Relaxed structures: Sr2Pd3AuGa4

In Sr2Pd3AuGa4, one Ga atom in 16 (site 1 of 3) was replaced by Li, Al or Cd. All runs used one cell of 40 atoms, in which the atoms and the lattice relaxed.

Li substituting for Ga (site 1 of 3) in Sr2Pd3AuGa4 (P-4m2), 1 in 16, relaxed in r2SCAN:
{"group": "I-4m2", "cell": {"a": 8.982, "c": 20.195}, "sites": [["Au", "2a", 0, 0, 0], ["Au", "2b", 0, 0, 0.5], ["Au", "4f", 0, 0.5, 0.0002], ["Ga", "2d", 0, 0.5, 0.75], ["Ga", "4e", 0, 0, 0.2531], ["Ga", "8h", 0.2453, 0.2547, 0.25], ["Ga", "8i", 0, 0.2502, 0.0622], ["Ga", "8i", 0, 0.2506, 0.5631], ["Li", "2c", 0, 0.5, 0.25], ["Pd", "8g", 0.2491, 0.2491, 0.5], ["Pd", "8i", 0, 0.2389, 0.1866], ["Pd", "8i", 0, 0.2512, 0.6884], ["Sr", "8i", 0, 0.2501, 0.3766], ["Sr", "8i", 0, 0.251, 0.8757]]}

Li substituting for Ga (site 1 of 3) in Sr2Pd3AuGa4 (P-4m2), 1 in 16, relaxed in PBEsol:
{"group": "I-4m2", "cell": {"a": 8.883, "c": 20.176}, "sites": [["Au", "2a", 0, 0, 0], ["Au", "2b", 0, 0, 0.5], ["Au", "4f", 0, 0.5, 0.5], ["Ga", "2d", 0, 0.5, 0.75], ["Ga", "4e", 0, 0, 0.253], ["Ga", "8h", 0.2458, 0.2542, 0.25], ["Ga", "8i", 0, 0.2502, 0.0628], ["Ga", "8i", 0, 0.2505, 0.5639], ["Li", "2c", 0, 0.5, 0.25], ["Pd", "8g", 0.249, 0.249, 0.5], ["Pd", "8i", 0, 0.24, 0.1864], ["Pd", "8i", 0, 0.2513, 0.6881], ["Sr", "8i", 0, 0.2503, 0.3765], ["Sr", "8i", 0, 0.2507, 0.8755]]}

Al substituting for Ga (site 1 of 3) in Sr2Pd3AuGa4 (P-4m2), 1 in 16, relaxed in r2SCAN:
{"group": "I-4m2", "cell": {"a": 8.951, "c": 20.295}, "sites": [["Al", "2c", 0, 0.5, 0.25], ["Au", "2a", 0, 0, 0], ["Au", "2b", 0, 0, 0.5], ["Au", "4f", 0, 0.5, 0.5006], ["Ga", "2d", 0, 0.5, 0.75], ["Ga", "4e", 0, 0, 0.25], ["Ga", "8h", 0.2478, 0.2522, 0.25], ["Ga", "8i", 0, 0.25, 0.5635], ["Ga", "8i", 0, 0.2504, 0.0627], ["Pd", "8g", 0.2497, 0.2497, 0.5], ["Pd", "8i", 0, 0.2501, 0.6885], ["Pd", "8i", 0, 0.2522, 0.1874], ["Sr", "8i", 0, 0.2484, 0.3766], ["Sr", "8i", 0, 0.2502, 0.8754]]}

Al substituting for Ga (site 1 of 3) in Sr2Pd3AuGa4 (P-4m2), 1 in 16, relaxed in PBEsol:
{"group": "I-4m2", "cell": {"a": 8.846, "c": 20.309}, "sites": [["Al", "2c", 0, 0.5, 0.25], ["Au", "2a", 0, 0, 0], ["Au", "2b", 0, 0, 0.5], ["Au", "4f", 0, 0.5, 0.5005], ["Ga", "2d", 0, 0.5, 0.75], ["Ga", "4e", 0, 0, 0.25], ["Ga", "8h", 0.2483, 0.2517, 0.25], ["Ga", "8i", 0, 0.2501, 0.5641], ["Ga", "8i", 0, 0.2503, 0.0635], ["Pd", "8g", 0.2497, 0.2497, 0.5], ["Pd", "8i", 0, 0.2502, 0.6879], ["Pd", "8i", 0, 0.2518, 0.1871], ["Sr", "8i", 0, 0.2485, 0.3763], ["Sr", "8i", 0, 0.2503, 0.8753]]}

Cd substituting for Ga (site 1 of 3) in Sr2Pd3AuGa4 (P-4m2), 1 in 16, relaxed in r2SCAN:
{"group": "I-4m2", "cell": {"a": 9.004, "c": 20.237}, "sites": [["Au", "2a", 0, 0, 0], ["Au", "2b", 0, 0, 0.5], ["Au", "4f", 0, 0.5, 0.0001], ["Cd", "2c", 0, 0.5, 0.25], ["Ga", "2d", 0, 0.5, 0.75], ["Ga", "4e", 0, 0, 0.2528], ["Ga", "8h", 0.2487, 0.2513, 0.25], ["Ga", "8i", 0, 0.2499, 0.0617], ["Ga", "8i", 0, 0.2506, 0.5626], ["Pd", "8g", 0.2495, 0.2495, 0.5], ["Pd", "8i", 0, 0.2358, 0.1856], ["Pd", "8i", 0, 0.2505, 0.6878], ["Sr", "8i", 0, 0.2485, 0.3773], ["Sr", "8i", 0, 0.2512, 0.876]]}

Cd substituting for Ga (site 1 of 3) in Sr2Pd3AuGa4 (P-4m2), 1 in 16, relaxed in PBEsol:
{"group": "I-4m2", "cell": {"a": 8.901, "c": 20.237}, "sites": [["Au", "2a", 0, 0, 0], ["Au", "2b", 0, 0, 0.5], ["Au", "4f", 0, 0.5, 0.5004], ["Cd", "2c", 0, 0.5, 0.25], ["Ga", "2d", 0, 0.5, 0.75], ["Ga", "4e", 0, 0, 0.2527], ["Ga", "8h", 0.2481, 0.2519, 0.25], ["Ga", "8i", 0, 0.2501, 0.0621], ["Ga", "8i", 0, 0.2502, 0.5636], ["Pd", "8g", 0.249, 0.249, 0.5], ["Pd", "8i", 0, 0.2359, 0.185], ["Pd", "8i", 0, 0.2506, 0.6877], ["Sr", "8i", 0, 0.2491, 0.3771], ["Sr", "8i", 0, 0.2511, 0.8758]]}
